Relaxed structures: LaCo5

Biaxial strain was applied to LaCo5 in the (0001) plane. Positive strain is tensile. The atoms and the rest of the lattice relaxed, so that the only stress is the imposed one.

LaCo5 (P6/mmm), -2% biaxial strain in the (0001) plane, spin-polarized, relaxed in PBEsol (Quantum ESPRESSO):
{"group": "P6/mmm", "cell": {"a": 4.844, "c": 3.996}, "sites": [["Co", "2c", "1/3", "2/3", 0], ["Co", "3g", 0, 0.5, 0.5], ["La", "1a", 0, 0, 0]]}

LaCo5 (P6/mmm), -1% biaxial strain in the (0001) plane, spin-polarized, relaxed in PBEsol (Quantum ESPRESSO):
{"group": "P6/mmm", "cell": {"a": 4.893, "c": 3.96}, "sites": [["Co", "2c", "1/3", "2/3", 0], ["Co", "3g", 0, 0.5, 0.5], ["La", "1a", 0, 0, 0]]}

LaCo5 (P6/mmm), +1% biaxial strain in the (0001) plane, spin-polarized, relaxed in PBEsol (Quantum ESPRESSO):
{"group": "P6/mmm", "cell": {"a": 4.992, "c": 3.887}, "sites": [["Co", "2c", "1/3", "2/3", 0], ["Co", "3g", 0, 0.5, 0.5], ["La", "1a", 0, 0, 0]]}

LaCo5 (P6/mmm), +2% biaxial strain in the (0001) plane, spin-polarized, relaxed in PBEsol (Quantum ESPRESSO):
{"group": "P6/mmm", "cell": {"a": 5.042, "c": 3.845}, "sites": [["Co", "2c", "1/3", "2/3", 0], ["Co", "3g", 0, 0.5, 0.5], ["La", "1a", 0, 0, 0]]}

LaCo5 (P6/mmm), +2% biaxial strain in the (0001) plane, other dimensions held, spin-polarized, relaxed in PBEsol (Quantum ESPRESSO):
{"group": "P6/mmm", "cell": {"a": 5.042, "c": 3.926}, "sites": [["Co", "2c", "1/3", "2/3", 0], ["Co", "3g", 0, 0.5, 0.5], ["La", "1a", 0, 0, 0]]}
